Computed properties of H2TaNbO6 (R32)

H2TaNbO6 was built from LiNbO3 (R-3c) by replacing Li by Cu, then making a 2 + 2 superlattice of Nb and Ta (0001) planes, then replacing Cu by H.

VASP relaxed the cell in LDA, with PBE PAW potentials (H, O, Nb_sv, Ta_pv), a 520 eV cutoff, Gaussian smearing of 0.02 eV. A copy was also relaxed with the machine-learned potential SevenNet-0.

Computing times, on virtual CPUs of a shared server
Method | k-points | One run
LDA (VASP) | 6×6×6 | 4.3 min on 1 CPU
SevenNet-0 | n/a | 1 s on 1 CPU
One run is the wall time to compute the 20-atom cell from scratch, at fixed geometry with those k-points, plus any analysis of its bands, orbitals and charges, which differs between methods.

A machine-learned potential finds that this structure, once disturbed, distorts and gains at least 271 meV per atom.

Trigonal, R32 (No. 155, hexagonal axes), with a = 4.621 Å, c = 28.308 Å
H 6c (0, 0, 0.2498), 3a (0, 0, 0), 3b (0, 0, 1/2)
O 9d (0, 0.6876, 0), 9e (0, 0.6875, 1/2), 18f (0.3539, 0.0211, 0.0835)
Ta 6c (0, 0, 0.3751)
Nb 6c (0, 0, 0.1251)

Ta has 6 O at 1.98 Å; Nb has 6 O at 1.98 Å; H has 3 O at 1.44 Å.

Band gap (eV): LDA gives 2.08
Formation energy (eV/atom): LDA gives −2.376, SevenNet-0 gives −1.949
Volume per atom (Å³): LDA gives 8.72, SevenNet-0 gives 9.12
Harmonic-mean electron mass (m_e): LDA gives 0.525
Harmonic-mean hole mass (m_e): LDA gives 0.74

In LDA the gap is indirect; the valence edge is mainly O p; the conduction edge is mainly Nb d and Ta d.

At 0 K, SevenNet-0 finds it unstable, with imaginary vibration at the zone centre (down to 1667i cm⁻¹).